NiCu3Al6 (P3m1)

The starting structure is that of CoCu3Al6 (P3m1), with Co replaced by Ni.

Method
VASP relaxed the atoms and the lattice in PBE, with PBE PAW potentials (Al, Ni_pv, Cu), a 520 eV cutoff, Gaussian smearing of 0.1 eV and 8×8×3 k-points along the computed cell's own vectors. The spins are collinear and spin–orbit coupling is left out, so no moment has an orbital part. An atom's moment is the part within a sphere round it, so the atoms' moments needn't add up to the cell's.

Computing times, on virtual CPUs of a shared Intel Xeon server
Method | k-points | Work | Runs | Total CPU time
PBE (VASP) | 8×8×3 | 1 cell of 10 atoms, relaxed | 7 | 2.2 h
A total includes any relaxation, mostly from another method's geometry, and further runs for band edges, spin states, other properties or references, whose cells and meshes can differ.

The PBE formation energy is against the pure elements, each relaxed by the same method, and has no fitted corrections. In a test on known compounds, such values lay typically 0.05 eV per atom from measured enthalpies, and over 0.18 in one case of ten. It doesn't show whether the crystal is stable against other compounds.

Structure
The crystal is trigonal (P3m1). Its 10-atom cell in fractional coordinates:
a, b, c = 4.131, 4.131, 9.919 Å; α, β, γ = 90°, 90°, 120°
Al 0 0 0.1843
Al 0 0 0.6736
Al 0.3333 0.6667 0.3274
Al 0.3333 0.6667 0.8227
Al 0.6667 0.3333 0.0037
Al 0.6667 0.3333 0.4821
Ni 0 0 0.4273
Cu 0 0 0.9241
Cu 0.3333 0.6667 0.0782
Cu 0.3333 0.6667 0.5766

Spin moments in μB, in the same order of atoms:
PBE: 0.00 0.00 0.00 0.00 0.00 0.00 0.00 0.00 0.00 0.00

Results
Property | Method and value
Net spin moment of the 10-atom cell | PBE gives 0.00 μB
Formation energy | PBE gives −0.291 eV/atom
Volume | PBE gives 14.66 Å³ per atom

In PBE the state given has no atom with a moment of 0.1 μB or more, and no gap or one of under 0.1 eV. Its spins started with sizes of 1.5 μB on Ni. The crystal was first relaxed from a start with parallel spins, and two other patterns of signs were then tried at that geometry. Both ended with much the same moments as the first. An order that wasn't tried may lie lower. The relaxation kept the symmetry of the atoms and their starting spins. Any distortions of under 0.02 Å were then averaged out.